EuTiSi2O7 (Cmcm)

The starting structure is that of SrTiSi2O7 (Cmcm), with Sr replaced by Eu.

VASP relaxed the atoms and the lattice in PBE+U, with PBE PAW potentials (O, Si, Ti_pv, Eu), a 520 eV cutoff, Gaussian smearing of 0.05 eV, U = 6 eV on Eu f and 5×5×3 k-points along the computed cell's own vectors. The spins are collinear and spin–orbit coupling is left out, so no moment has an orbital part. An atom's moment is the part within a sphere round it, so the atoms' moments needn't add up to the cell's. In a test, a search of spin orders like the one below ended with antiparallel spins for three in four known antiferromagnets, and with parallel ones for seven in eight ferromagnets.

Computing times, on virtual CPUs of a shared server
Method | k-points | Work | Runs | Total CPU time
PBE+U (VASP) | 5×5×3 | 1 cell of 22 atoms, relaxed | 4 | 5.9 h
A total includes any relaxation, mostly from another method's geometry, and further runs for band edges, spin states, other properties or references, whose cells and meshes can differ.

The PBE+U formation energy is against the pure elements, each relaxed by the same method. It includes the fitted corrections of Wang et al. (2021) that the Materials Project uses: −0.687 eV for each O. In a test on known compounds, such values lay typically 0.05 eV per atom from measured enthalpies, and over 0.18 in one case of ten. It doesn't show whether the crystal is stable against other compounds.

Net spin moment of the 22-atom cell: PBE+U gives 14.00 μB
Formation energy: PBE+U gives −3.380 eV/atom
Volume: PBE+U gives 12.94 Å³ per atom

In PBE+U the state given has parallel spins, and a gap at the computed k-points. Its spins started with sizes of 0.6 μB on Ti and 7 μB on Eu. The crystal was first relaxed from a start with parallel spins, and one other pattern of signs was then tried at that geometry. The first state is the one given. The other had antiparallel spins that cancel, and lay within 1 meV per atom of Eu of it, above or below. So small a difference leaves the true order open. The relaxation kept the symmetry of the atoms and their starting spins. Any distortions of under 0.02 Å were then averaged out.

The crystal is orthorhombic, Cmcm (No. 63), with a = 5.416 Å, b = 14.698 Å, c = 7.151 Å. These and the sites are of the conventional cell, and the computed one has 22 atoms.

Element | Site | Position | Spin moment in PBE+U (μB)
O | 4c | 0, 0.6383, 1/4 | 0.00
O | 4c | 0, 0.0054, 1/4 | 0.00
O | 16h | 0.2498, 0.3468, 0.0616 | −0.01
O | 4b | 0, 1/2, 0 | 0.00
Si | 8f | 0, 0.6084, 0.0249 | 0.00
Ti | 4c | 0, 0.1089, 3/4 | 0.00
Eu | 4c | 0, 0.1979, 1/4 | 6.74